Relaxed structures: AuAlC2N4

One point defect at a time was put into AuAlC2N4: N vacancy (site 1 of 2); Al interstitial. The perfect cell has 24 atoms. Its lattice was held, and the atoms relaxed.

A neutral N vacancy (site 1 of 2) in AuAlC2N4 (C2/m), 24-atom cell, spin-polarized, relaxed in PBE (VASP):
23
Lattice="-0.4707 0 6.355 4.8324 4.7509 0.7048 -4.8324 4.7509 -0.7048" pbc="T T T"
Au -4.241 4.751 -0.604
N -3.373 3.223 1.684
N -3.373 6.279 1.684
C -2.194 3.232 1.795
C -2.194 6.27 1.795
N -0.902 3.221 1.906
N -0.902 6.28 1.906
N 1.523 4.751 2.263
C 2.715 4.751 2.321
N 3.998 4.751 2.515
Al -0.313 1.666 3.029
Al -0.313 7.835 3.029
Al -0.261 4.751 3.171
N -2.098 4.751 4.033
N 0.383 3.175 4.397
N 0.383 6.326 4.397
C -3.188 4.751 4.511
C 1.665 3.183 4.569
C 1.665 6.319 4.569
N 2.85 3.188 4.68
N 2.85 6.314 4.68
Au -0.471 3.177 6.338
Au -0.471 6.325 6.338

A neutral Al interstitial in AuAlC2N4 (C2/m), 24-atom cell, spin-polarized, relaxed in PBE (VASP):
25
Lattice="-0.4707 0 6.355 4.8324 4.7509 0.7048 -4.8324 4.7509 -0.7048" pbc="T T T"
Au -4.148 4.751 -0.229
Au -0.06 2.998 0.021
Au -0.06 6.503 0.021
C -2.174 2.993 1.825
C -2.174 6.509 1.825
N -0.891 3.054 1.986
N -0.891 6.447 1.986
N 1.408 4.751 2.216
N 1.484 1.771 2.403
C 2.587 4.751 2.426
N 1.484 7.73 2.403
N 3.816 4.751 2.706
Al -0.239 4.751 3.124
Al -0.329 1.574 3.19
Al -0.329 7.928 3.19
N -4.433 4.751 3.389
C -3.221 4.751 3.583
N -2.035 4.751 3.885
N 0.335 3.17 4.455
N 0.335 6.332 4.455
C 1.608 3.185 4.689
C 1.608 6.317 4.689
N 2.788 3.19 4.841
N 2.788 6.312 4.841
Al -2.243 4.751 5.813
